Crystal record: PtNi3Ge4 (Pm)

The starting structure is that of NiGe (Pnma), with 1/4 of the Ni replaced by Pt in one ordered arrangement.

Method
GPAW relaxed the cell in PBE, with GPAW's PBE PAW data sets, plane waves to 600 eV, Gaussian smearing of 0.1 eV. A copy was also relaxed with the machine-learned potential PET-OMat-S.

Computing times, on virtual CPUs of a shared server
Method | k-points | One run
PBE (GPAW) | 7×11×7 | 2.4 min on 8 CPUs
r2SCAN (VASP) | 7×11×7 | not given
PET-OMat-S | n/a | under 1 s on 1 CPU
One run is the wall time to compute the 8-atom cell from scratch, at fixed geometry with those k-points, plus any analysis of its bands, orbitals and charges, which differs between methods.

The density of states is a broadened average over interpolated bands, and can be 20% or more from the value at the Fermi level itself. The properties listed below are for a state with no moment on Ni.

Structure
Monoclinic, Pm (No. 6), with a = 5.466 Å, b = 3.561 Å, c = 5.970 Å, β = 90.2°
Ni 1a (0.502, 0, 0.696), 1a (0.010, 0, 0.806), 1b (0.998, 1/2, 0.187)
Ge 1a (0.700, 0, 0.074), 1b (0.305, 1/2, 0.904), 1a (0.174, 0, 0.420), 1b (0.814, 1/2, 0.604)
Pt 1b (0.498, 1/2, 0.310)

Properties
Method | Formation energy (eV/atom) | Volume per atom (Å³) | Bulk modulus (GPa) | Density of states at E_F (states/eV per atom)
PBE | −0.348 | 14.53 | n/a | 0.36
PET-OMat-S | −0.331 | 14.52 | 132 | n/a

It has no band gap in PBE.

Stability
At 0 K, PET-OMat-S finds no imaginary vibration in a supercell of 64 atoms.